Relaxed structures: LuCu4In

In LuCu4In, every Cu atom was replaced by Ni or Pd. Each began in the structure of LuCu4In, and the atoms and the lattice relaxed within its symmetry.

LuCu4In (F-43m), relaxed in LDA (GPAW):
{"group": "F-43m", "cell": {"a": 6.98}, "sites": [["Cu", "16e", 0.1249, 0.1249, 0.6249], ["In", "4c", 0.25, 0.25, 0.25], ["Lu", "4a", 0, 0, 0]]}

LuNi4In (F-43m), relaxed in r2SCAN (our DFT code):
{"group": "F-43m", "cell": {"a": 6.921}, "sites": [["In", "4c", 0.25, 0.25, 0.25], ["Lu", "4a", 0, 0, 0], ["Ni", "16e", 0.1242, 0.1242, 0.6242]]}

LuNi4In (F-43m), relaxed in PBEsol (our DFT code):
{"group": "F-43m", "cell": {"a": 6.89}, "sites": [["In", "4d", 0.25, 0.25, 0.75], ["Lu", "4a", 0, 0, 0], ["Ni", "16e", 0.1243, 0.1243, 0.3757]]}

LuNi4In (F-43m), relaxed in LDA (GPAW):
{"group": "F-43m", "cell": {"a": 6.806}, "sites": [["In", "4c", 0.25, 0.25, 0.25], ["Lu", "4a", 0, 0, 0], ["Ni", "16e", 0.1243, 0.1243, 0.6243]]}

LuNi4In (F-43m), relaxed in HSE06 (our DFT code):
{"group": "F-43m", "cell": {"a": 6.943}, "sites": [["In", "4c", 0.25, 0.25, 0.25], ["Lu", "4a", 0, 0, 0], ["Ni", "16e", 0.1241, 0.1241, 0.6241]]}

LuPd4In (F-43m), unstable to distortion according to a learned potential, relaxed in PBEsol (our DFT code):
{"group": "F-43m", "cell": {"a": 7.45}, "sites": [["In", "4d", 0.25, 0.25, 0.75], ["Lu", "4a", 0, 0, 0], ["Pd", "16e", 0.1247, 0.1247, 0.3753]]}

LuPd4In (F-43m), unstable to distortion according to a learned potential, relaxed in LDA (GPAW):
{"group": "F-43m", "cell": {"a": 7.375}, "sites": [["In", "4d", 0.25, 0.25, 0.75], ["Lu", "4a", 0, 0, 0], ["Pd", "16e", 0.1247, 0.1247, 0.3753]]}

LuPd4In (F-43m), unstable to distortion according to a learned potential, relaxed in HSE06 (our DFT code):
{"group": "F-43m", "cell": {"a": 7.524}, "sites": [["In", "4c", 0.25, 0.25, 0.25], ["Lu", "4a", 0, 0, 0], ["Pd", "16e", 0.1246, 0.1246, 0.6246]]}

LuPd4In (F-43m), held on the lattice of LuCu4In, relaxed in r2SCAN (our DFT code):
{"group": "F-43m", "cell": {"a": 7.106}, "sites": [["In", "4c", 0.25, 0.25, 0.25], ["Lu", "4a", 0, 0, 0], ["Pd", "16e", 0.1247, 0.1247, 0.6247]]}

LuPd4In (F-43m), held on the lattice of LuCu4In, relaxed in PBEsol (our DFT code):
{"group": "F-43m", "cell": {"a": 7.064}, "sites": [["In", "4c", 0.25, 0.25, 0.25], ["Lu", "4a", 0, 0, 0], ["Pd", "16e", 0.1247, 0.1247, 0.6247]]}

LuPd4In (F-43m), held on the lattice of LuCu4In, relaxed in LDA (GPAW):
{"group": "F-43m", "cell": {"a": 6.981}, "sites": [["In", "4d", 0.25, 0.25, 0.75], ["Lu", "4a", 0, 0, 0], ["Pd", "16e", 0.1247, 0.1247, 0.3753]]}

LuPd4In (F-43m), held on the lattice of LuCu4In, relaxed in HSE06 (our DFT code):
{"group": "F-43m", "cell": {"a": 7.188}, "sites": [["In", "4c", 0.25, 0.25, 0.25], ["Lu", "4a", 0, 0, 0], ["Pd", "16e", 0.1246, 0.1246, 0.6246]]}
